Crystal record: V3Os3GeSi2 (Ima2)

The starting structure is that of TiOsSi (Ima2), with Ti replaced by V, and the Si on one of its sites replaced by Ge.

VASP relaxed the atoms and the lattice in PBE, with PBE PAW potentials (Si, V_pv, Ge_d, Os), a 520 eV cutoff, Gaussian smearing of 0.1 eV and 5×5×5 k-points along the computed cell's own vectors. The spins are collinear and spin–orbit coupling is left out, so no moment has an orbital part. An atom's moment is the part within a sphere round it, so the atoms' moments needn't add up to the cell's. In a test, such moments on V to Ni lay typically 0.2 to 0.4 μB from measured ordered moments. In a test, a search of spin orders like the one below ended with antiparallel spins for three in four known antiferromagnets, and with parallel ones for seven in eight ferromagnets.

Computing times, on virtual CPUs of a shared server
Method | k-points | Work | Runs | Total CPU time
PBE (VASP) | 5×5×5 | 1 cell of 18 atoms, relaxed | 4 | 4.6 h
A total includes any relaxation, mostly from another method's geometry, and further runs for band edges, spin states, other properties or references, whose cells and meshes can differ.

A machine-learned potential finds that the relaxed structure, once disturbed, distorts and gains about 8 meV per atom or more. The PBE formation energy is against the pure elements, each relaxed by the same method, and has no fitted corrections. In a test on known compounds, such values lay typically 0.05 eV per atom from measured enthalpies, and over 0.18 in one case of ten. It doesn't show whether the crystal is stable against other compounds.

The crystal is orthorhombic (Ima2). Its 18-atom cell in POSCAR format:
V3Os3GeSi2
1.0
-3.584 5.5521 3.1949
3.584 -5.5521 3.1949
3.584 5.5521 -3.1949
Si V Ge Os
4 6 2 6
Direct
0.8277 0.5003 0.3372
0.1632 0.4905 0.6628
0.8277 0.9905 0.8273
0.1632 0.0003 0.1727
0.1002 0.0405 0.5596
0.4809 0.5405 0.4404
0.4935 0.0182 0.9754
0.0428 0.5182 0.0246
0.9244 0.6716 0.7528
0.9188 0.1716 0.2472
0.5535 0.2586 0.7949
0.4637 0.7586 0.2051
0.2377 0.7377 0.5
0.2377 0.2377 0
0.7568 0.6754 0.1786
0.4969 0.5782 0.8214
0.7568 0.0782 0.5813
0.4969 0.1754 0.4187

Spin moments in μB, in the same order of atoms:
PBE: −0.02 −0.02 −0.02 −0.02 0.16 0.16 1.16 1.16 0.21 0.21 0.00 0.00 0.06 0.06 0.04 0.04 0.04 0.04

Net spin moment of the 18-atom cell: PBE gives 3.60 μB
Formation energy: PBE gives −0.282 eV/atom
Volume: PBE gives 14.13 Å³ per atom

In PBE the state given has parallel spins, and no gap or one of under 0.1 eV. Its spins started with sizes of 2.5 μB on V. The crystal was first relaxed from a start with parallel spins, and one other pattern of signs was then tried at that geometry. The first state is the one given. The other had antiparallel spins that cancel, and lay 10 meV per atom of V above it. An order that wasn't tried may lie lower. The relaxation kept the symmetry of the atoms and their starting spins. Any distortions of under 0.02 Å were then averaged out.